Crystal record: Ga5P2Sb3 (R3m)

The starting structure is that of GaSb (F-43m), with 2/5 of the Sb replaced by P in one ordered arrangement.

Method
The geometry is from r2SCAN (500 eV cutoff) under symmetry constraints. Values from PBEsol follow a separate relaxation.

Computing times, on virtual CPUs of a shared AMD EPYC server
Method | k-points | One run
r2SCAN | 7×7×7 | 2.3 min on 1 CPU
PBEsol | 7×7×7 | 92 s on 1 CPU
r2SCAN+rVV10 | 7×7×7 | 70 s on 1 CPU
HSE06 | 4×4×4 | 1.7 min on 2 CPUs
PBE0-1/3 | 4×4×4 | 1.8 min on 2 CPUs
One run is the wall time to compute the 10-atom cell from scratch, at fixed geometry with those k-points, plus any analysis of its bands, orbitals and charges, which differs between methods. Semilocal runs correct the energies, forces and stresses of HSE06 and PBE0-1/3 for a coarse k-mesh, and a single run's time leaves them out.

The formation energy's elemental references include orthorhombic P. For the thermal conductivity, force constants were fitted to randomly displaced supercells, with k-meshes of their own, for the phonons' Boltzmann equation with three-phonon, four-phonon and isotope scattering. The crystal is perfect, ordered and at its 0 K volume, and conduction and scattering by electrons are left out. With r2SCAN or PBEsol, half of about 90 measured crystals came within a fifth and nine in ten within a factor of 2, not counting the softest and most anharmonic, for which no value is given. Where a gap was too narrow for Born charges, long-range dipole forces are left out, which in tests changed a value by up to about 10%. A random alloy can conduct several times less than an ordered one, and tens of times less if its masses differ widely. A learned potential lacks long-range dipole forces, and is typically 10 to 25% from DFT.

Structure
data_Ga5P2Sb3
_symmetry_space_group_name_H-M 'R3m'
_symmetry_Int_Tables_number 160
_cell_length_a 4.15
_cell_length_b 4.15
_cell_length_c 50.905
_cell_angle_alpha 90
_cell_angle_beta 90
_cell_angle_gamma 120
loop_
_atom_site_label
_atom_site_fract_x
_atom_site_fract_y
_atom_site_fract_z
P1 0 0 0.7513
P2 0 0 0.5491
Ga1 0 0 0.9997
Ga2 0 0 0.4044
Ga3 0 0 0.7976
Ga4 0 0 0.2022
Ga5 0 0 0.5954
Sb1 0 0 0.3522
Sb2 0 0 0.1501
Sb3 0 0 0.948

Stability
At 0 K, r2SCAN finds no imaginary vibration at the zone centre.

Properties
Property | r2SCAN | PBEsol
Formation energy (eV/atom) | −0.264 | −0.159
Volume per atom (Å³) | 25.31 | 25.06
Mean lattice thermal conductivity at 300 K (W/(m K)) | 17.8 | 15.0
Bulk modulus (GPa) | n/a | 60

It has no band gap in r2SCAN. PBE0-1/3 typically makes a semiconductor's gap 1.1 eV too wide. The hybrid PBE0-1/3 in a DFT program disagrees on the band gap, giving 1.18 eV.

Experiment
The measured band gap is 1.04 eV at 300 K (Chen et al., 2020; on samples of about this composition whose sites are disordered), while r2SCAN gives 0.00 eV.